Relaxed structures from a DFT study of interstitial Mn in MoS2 (P63/mmc)

They can include metastable forms and reference structures, such as a clean host or a free molecule. Learned potentials proposed many of the starting structures, and made any amorphous part.

A periodic cell (MnMo18S36, charge -3), relaxed in HSE06:
55
Lattice="9.5196 0 0 4.7598 8.2442 0 0 0 12.4361" pbc="T T T"
Mn 3.228 1.912 0.452
S 4.896 0.83 1.583
S 6.362 3.64 1.619
S 9.474 3.648 1.628
S 3.157 3.852 1.625
S 1.522 0.888 1.659
S 7.94 0.914 1.653
S 4.767 6.417 1.668
S 7.926 6.382 1.654
S 11.096 6.413 1.667
Mo 6.368 1.835 3.186
Mo 3.244 1.868 3.165
Mo 9.464 1.861 3.204
Mo 7.916 4.546 3.184
Mo 4.851 4.562 3.192
Mo 10.964 4.581 3.208
Mo 6.361 7.282 3.204
Mo 9.498 7.286 3.199
Mo 12.682 7.341 3.183
S 1.628 0.946 4.678
S 4.758 0.907 4.709
S 7.925 0.91 4.735
S 3.153 3.704 4.682
S 4.755 6.412 4.72
S 7.927 6.383 4.726
S 11.097 6.423 4.723
S 6.364 3.637 4.751
S 9.468 3.649 4.758
S 6.353 1.841 7.738
S 9.52 1.839 7.734
S 4.802 4.606 7.71
S 7.934 4.575 7.736
S 11.062 4.613 7.711
S 6.345 7.276 7.692
S 9.508 7.278 7.698
S 12.693 7.328 7.746
S 3.172 1.862 7.754
Mo 1.563 0.806 9.232
Mo 4.797 0.816 9.229
Mo 3.176 3.823 9.227
Mo 7.939 0.913 9.268
Mo 6.359 3.695 9.27
Mo 9.519 3.696 9.269
Mo 4.781 6.408 9.27
Mo 7.929 6.396 9.268
Mo 11.085 6.412 9.265
S 3.173 1.865 10.649
S 6.332 1.822 10.778
S 9.54 1.821 10.781
S 4.774 4.591 10.809
S 7.934 4.576 10.81
S 11.087 4.604 10.804
S 6.351 7.301 10.828
S 9.507 7.302 10.817
S 12.69 7.327 10.795

A periodic cell (MnMo18S36, charge -1, net moment 2 μB), relaxed in DD-RSH-CAM:
55
Lattice="9.5196 0 0 4.7598 8.2442 0 0 0 12.4361" pbc="T T T"
Mn 14.268 8.238 0.057
S 4.759 0.924 1.629
S 3.176 3.665 1.629
S 6.35 3.67 1.626
S 9.52 3.709 1.586
S 7.968 6.398 1.588
S 11.076 6.4 1.591
S 1.588 0.921 1.663
S 7.928 0.929 1.672
S 4.765 6.406 1.676
Mo 3.186 1.842 3.158
Mo 6.324 1.845 3.159
Mo 9.514 1.957 3.174
Mo 4.758 4.557 3.161
Mo 7.953 4.594 3.15
Mo 11.086 4.588 3.151
Mo 6.448 7.265 3.176
Mo 9.514 7.312 3.152
Mo 12.587 7.269 3.175
S 1.573 0.912 4.671
S 4.758 0.921 4.686
S 7.944 0.918 4.666
S 3.171 3.666 4.687
S 6.354 3.671 4.686
S 9.52 3.716 4.721
S 4.762 6.424 4.666
S 7.974 6.392 4.723
S 11.067 6.394 4.721
S 3.176 1.829 7.728
S 6.312 1.84 7.718
S 9.527 1.848 7.738
S 4.755 4.535 7.715
S 7.924 4.574 7.74
S 11.106 4.587 7.74
S 6.363 7.323 7.739
S 9.526 7.318 7.742
S 12.71 7.335 7.751
Mo 7.89 0.986 9.249
Mo 4.796 6.328 9.248
Mo 1.612 0.933 9.256
Mo 4.754 0.916 9.275
Mo 3.176 3.654 9.274
Mo 6.331 3.652 9.274
Mo 9.517 3.69 9.273
Mo 7.953 6.395 9.274
Mo 11.104 6.408 9.275
S 3.169 1.826 10.81
S 6.32 1.835 10.819
S 9.52 1.849 10.778
S 4.753 4.545 10.821
S 7.922 4.571 10.811
S 11.106 4.584 10.804
S 6.356 7.318 10.776
S 9.525 7.319 10.806
S 12.715 7.334 10.76

A periodic cell (MnMo18S36, charge -2, net moment 1 μB), relaxed in DD-RSH-CAM:
55
Lattice="9.5196 0 0 4.7598 8.2442 0 0 0 12.4361" pbc="T T T"
Mn 3.187 1.854 0.41
S 4.907 0.831 1.634
S 3.168 3.859 1.597
S 1.489 0.865 1.703
S 7.936 0.917 1.686
S 6.335 3.661 1.659
S 9.499 3.672 1.662
S 4.762 6.413 1.687
S 7.923 6.395 1.667
S 11.095 6.406 1.673
Mo 3.272 1.873 3.22
Mo 6.364 1.852 3.219
Mo 9.454 1.877 3.229
Mo 4.777 4.58 3.216
Mo 7.918 4.572 3.199
Mo 11.05 4.598 3.213
Mo 6.345 7.25 3.236
Mo 9.508 7.268 3.218
Mo 12.668 7.31 3.207
S 1.619 0.936 4.7
S 4.784 0.883 4.745
S 3.154 3.685 4.738
S 11.092 6.4 4.746
S 7.926 0.906 4.758
S 6.347 3.667 4.756
S 9.503 3.686 4.752
S 4.748 6.404 4.754
S 7.943 6.386 4.757
S 3.172 1.794 7.705
S 6.387 1.865 7.671
S 9.467 1.862 7.661
S 4.777 4.586 7.697
S 7.938 4.583 7.727
S 11.09 4.588 7.703
S 6.344 7.301 7.703
S 9.527 7.292 7.703
S 12.695 7.342 7.734
Mo 1.46 0.922 9.195
Mo 4.882 0.904 9.198
Mo 9.521 3.648 9.249
Mo 3.181 3.695 9.2
Mo 4.765 6.406 9.25
Mo 7.941 6.408 9.25
Mo 11.114 6.409 9.249
Mo 7.932 0.963 9.251
Mo 6.351 3.659 9.252
S 3.171 1.778 10.576
S 6.348 1.85 10.806
S 9.506 1.846 10.813
S 4.747 4.563 10.782
S 7.938 4.582 10.786
S 11.121 4.567 10.771
S 6.344 7.337 10.774
S 9.53 7.325 10.774
S 12.696 7.34 10.776

A periodic cell (MnMo18S36, charge +2, net moment 5 μB), relaxed in DD-RSH-CAM:
55
Lattice="9.5196 0 0 4.7598 8.2442 0 0 0 12.4361" pbc="T T T"
Mn 9.515 0.016 0.06
S 4.754 0.948 1.693
S 1.599 0.956 1.723
S 7.907 0.958 1.72
S 3.169 3.694 1.692
S 6.34 3.695 1.688
S 9.513 3.698 1.694
S 4.755 6.415 1.723
S 7.93 6.44 1.695
S 11.098 6.441 1.696
Mo 3.178 1.865 3.227
Mo 6.32 1.866 3.228
Mo 9.507 1.868 3.243
Mo 4.749 4.583 3.23
Mo 7.92 4.602 3.228
Mo 11.096 4.602 3.228
Mo 6.346 7.344 3.245
Mo 12.672 7.345 3.244
Mo 9.508 7.353 3.227
S 4.754 0.949 4.765
S 1.59 0.951 4.763
S 7.917 0.95 4.764
S 3.17 3.691 4.766
S 6.338 3.69 4.767
S 9.513 3.698 4.765
S 4.753 6.429 4.766
S 7.933 6.437 4.766
S 11.095 6.438 4.766
S 3.175 1.845 7.79
S 6.337 1.845 7.79
S 9.516 1.853 7.79
S 4.756 4.584 7.791
S 7.931 4.592 7.789
S 11.1 4.592 7.79
S 6.352 7.333 7.792
S 9.515 7.334 7.791
S 12.679 7.332 7.793
Mo 1.598 0.938 9.312
Mo 4.761 0.93 9.329
Mo 7.924 0.939 9.311
Mo 3.173 3.681 9.328
Mo 6.35 3.681 9.328
Mo 9.52 3.7 9.326
Mo 4.762 6.415 9.313
Mo 7.949 6.417 9.328
Mo 11.092 6.417 9.329
S 9.515 1.867 10.834
S 6.363 7.325 10.836
S 12.669 7.327 10.833
S 3.171 1.842 10.86
S 6.34 1.843 10.861
S 4.756 4.585 10.862
S 7.929 4.588 10.868
S 11.101 4.588 10.864
S 9.515 7.335 10.863
